Relaxed structures: Pt2CuAl

The amount of Sn in Pt2CuAl was varied, by putting it in place of one Al atom in cells of 32 and 16 atoms. In each cell the atoms and the lattice relaxed.

Pt2CuAl (P4/mmm), relaxed in MS2 (VASP):
{"group": "P4/mmm", "cell": {"a": 3.93, "c": 3.493}, "sites": [["Al", "1a", 0, 0, 0], ["Cu", "1c", 0.5, 0.5, 0], ["Pt", "2e", 0, 0.5, 0.5]]}

Sn substituting for Al in Pt2CuAl (P4/mmm), 12.5% Sn, relaxed in PBE (Quantum ESPRESSO):
{"group": "I4/mmm", "cell": {"a": 7.992, "c": 14.376}, "sites": [["Al", "2b", 0, 0, 0.5], ["Al", "4c", 0, 0.5, 0], ["Al", "4d", 0, 0.5, 0.25], ["Al", "4e", 0, 0, 0.2514], ["Cu", "8f", 0.25, 0.25, 0.25], ["Cu", "8h", 0.2485, 0.2485, 0.5], ["Pt", "16n", 0, 0.2487, 0.3758], ["Pt", "16n", 0, 0.2552, 0.1295], ["Sn", "2a", 0, 0, 0]]}

Sn substituting for Al in Pt2CuAl (P4/mmm), 25% Sn, relaxed in PBE (Quantum ESPRESSO):
{"group": "I4/mmm", "cell": {"a": 8.015, "c": 7.259}, "sites": [["Al", "2b", 0, 0, 0.5], ["Al", "4c", 0, 0.5, 0], ["Cu", "8h", 0.2468, 0.2468, 0], ["Pt", "16n", 0, 0.2537, 0.2628], ["Sn", "2a", 0, 0, 0]]}

Sn substituting for Al in Pt2CuAl (P4/mmm), 25% Sn, relaxed in MS2 (VASP):
{"group": "I4/mmm", "cell": {"a": 7.879, "c": 7.176}, "sites": [["Al", "2b", 0, 0, 0.5], ["Al", "4c", 0, 0.5, 0], ["Cu", "8h", 0.2484, 0.2484, 0], ["Pt", "16n", 0, 0.2532, 0.2602], ["Sn", "2a", 0, 0, 0]]}
